Relaxed structures: Y3C2

Films of Y3C2 with (11-20) faces were cut to different thicknesses. Each has the bulk's composition, and bare surfaces. The in-plane lattice was held at the bulk's, and all atoms relaxed.

Y3C2 (P-3m1), relaxed in r2SCAN:
{"group": "P-3m1", "cell": {"a": 3.634, "c": 9.306}, "sites": [["C", "2d", "1/3", "2/3", 0.1715], ["Y", "1a", 0, 0, 0], ["Y", "2d", "1/3", "2/3", 0.7066]]}

Y3C2 (P-3m1), relaxed in PBEsol:
{"group": "P-3m1", "cell": {"a": 3.588, "c": 9.14}, "sites": [["C", "2d", "1/3", "2/3", 0.1728], ["Y", "1a", 0, 0, 0], ["Y", "2d", "1/3", "2/3", 0.7024]]}

The (11-20) surface of Y3C2 (P-3m1), 3.6 Å film, relaxed in r2SCAN:
10
Lattice="9.3051 0 0 0 6.295 0 0 0 14.7941" pbc="T T F"
Y 2.752 0.373 6.474
Y 6.553 5.922 6.474
Y 0 3.147 6.597
C 7.712 1.392 7.11
C 1.593 4.903 7.11
C 1.593 1.756 7.685
C 7.712 4.539 7.685
Y 0 0 8.197
Y 6.553 2.775 8.321
Y 2.752 3.52 8.321

The (11-20) surface of Y3C2 (P-3m1), 5.4 Å film, relaxed in r2SCAN:
15
Lattice="9.3051 0 0 0 6.295 0 0 0 16.5883" pbc="T T F"
Y 2.678 0.679 6.522
Y 6.627 5.616 6.522
Y 0 3.147 6.643
C 7.73 1.259 6.713
C 1.575 5.036 6.713
Y 0 0 8.294
C 1.605 1.904 8.294
Y 6.444 2.265 8.294
Y 2.861 4.03 8.294
C 7.7 4.391 8.294
C 7.73 1.259 9.876
Y 0 3.147 9.946
C 1.575 5.036 9.876
Y 2.678 0.679 10.066
Y 6.627 5.616 10.066

The (11-20) surface of Y3C2 (P-3m1), 5.4 Å film, relaxed in PBEsol:
15
Lattice="9.14 0 0 0 6.2148 0 0 0 16.5883" pbc="T T F"
Y 2.663 0.719 6.558
Y 0 3.107 6.649
Y 6.477 5.496 6.558
C 7.577 1.225 6.731
C 1.563 4.99 6.731
Y 0 0 8.294
C 1.574 1.905 8.294
Y 6.29 2.205 8.294
Y 2.85 4.01 8.294
C 7.566 4.31 8.294
C 7.577 1.225 9.857
Y 0 3.107 9.939
C 1.563 4.99 9.857
Y 2.663 0.719 10.03
Y 6.477 5.496 10.03

The (11-20) surface of Y3C2 (P-3m1), 7.2 Å film, relaxed in r2SCAN:
20
Lattice="9.3051 0 0 0 6.295 0 0 0 18.3824" pbc="T T F"
Y 2.681 0.65 6.443
Y 6.624 5.645 6.443
Y 0 3.147 6.656
C 7.747 1.225 6.83
C 1.559 5.07 6.83
C 1.647 1.926 8.051
C 7.658 4.369 8.051
Y 0 0 8.223
Y 6.515 2.268 8.377
Y 2.79 4.027 8.377
Y 2.79 0.879 10.006
Y 6.515 5.416 10.006
Y 0 3.147 10.16
C 7.658 1.222 10.331
C 1.647 5.073 10.331
C 1.559 1.922 11.552
C 7.747 4.373 11.552
Y 0 0 11.726
Y 6.624 2.497 11.939
Y 2.681 3.798 11.939

The (11-20) surface of Y3C2 (P-3m1), 7.2 Å film, relaxed in PBEsol:
20
Lattice="9.14 0 0 0 6.2148 0 0 0 18.3824" pbc="T T F"
Y 2.654 0.667 6.475
Y 6.486 5.548 6.475
Y 0 3.107 6.666
C 7.599 1.206 6.865
C 1.541 5.009 6.865
C 1.616 1.914 8.069
C 7.524 4.3 8.069
Y 0 0 8.268
Y 6.364 2.231 8.398
Y 2.776 3.984 8.398
Y 2.776 0.876 9.984
Y 6.364 5.339 9.984
Y 0 3.107 10.115
C 7.524 1.193 10.313
C 1.616 5.022 10.313
C 1.541 1.902 11.517
C 7.599 4.313 11.517
Y 0 0 11.716
Y 6.486 2.44 11.907
Y 2.654 3.774 11.907
